Monoclinic Tl2ReCl2Br4 from first principles

The starting structure is a calculated one from the Alexandria database (agm004565383).

Our DFT code relaxed the cell in HSE06, with our DFT code's soft PAW datasets, plane waves to 420 eV, Gaussian smearing of 0.02 eV. A copy was also relaxed with r2SCAN (our DFT code) and the machine-learned potential SevenNet-0.

Computing times, on virtual CPUs of a shared AMD EPYC server
Method | k-points | One run
HSE06 (our DFT code) | 4×4×4 | 86 s on 4 CPUs
r2SCAN (our DFT code) | 4×4×4 | 91 s on 1 CPU
r2SCAN (our DFT code, second run) | 4×4×4 | 58 s on 1 CPU
HSEsol (VASP) | 3×3×2 | not given
SevenNet-0 | n/a | under 1 s on 1 CPU
One run is the wall time to compute the 9-atom cell from scratch, at fixed geometry with those k-points, plus any analysis of its bands, orbitals and charges, which differs between methods.

Spin-orbit coupling is left out of the properties listed below, though the crystal holds Re and Tl. The formation energy's elemental references include the Br2 molecule. Bulk Tl2ReCl2Br4 was computed with parallel spins. At its relaxed geometry under PBEsol, the lower of two antiparallel starts ends about 40 meV per magnetic atom lower, so the moment, gap and stability given are not the ground state's.

Monoclinic, C2/m (No. 12), with a = 12.558 Å, b = 7.439 Å, c = 7.564 Å, β = 126.9°
Cl 4i (0.2313, 0, 0.276)
Br 8j (0.4749, 0.262, 0.208)
Re 2a (0, 0, 0)
Tl 4i (0.2492, 0, 0.735)

Property | Method and value
Band gap (eV) | HSE06 gives 2.34, r2SCAN gives 1.37
Formation energy (eV/atom) | HSE06 gives −0.859, r2SCAN gives −0.953, SevenNet-0 gives −0.776
Spin moment per atom (μB) | HSE06 gives 0.33, r2SCAN gives 0.33
Volume per atom (Å³) | HSE06 gives 31.41, r2SCAN gives 29.93, SevenNet-0 gives 34.01
Harmonic-mean electron mass (m_e) | r2SCAN gives 1.179
Highest TO phonon at Γ (cm⁻¹) | SevenNet-0 gives 267

HLE16 in the program VASP disagrees on the harmonic-mean electron mass, giving 2.377 m_e. PBEsol in our DFT code disagrees on the band gap, giving 0.35 eV.

At 0 K, PBEsol in our DFT code finds a vibration that is very soft or unstable.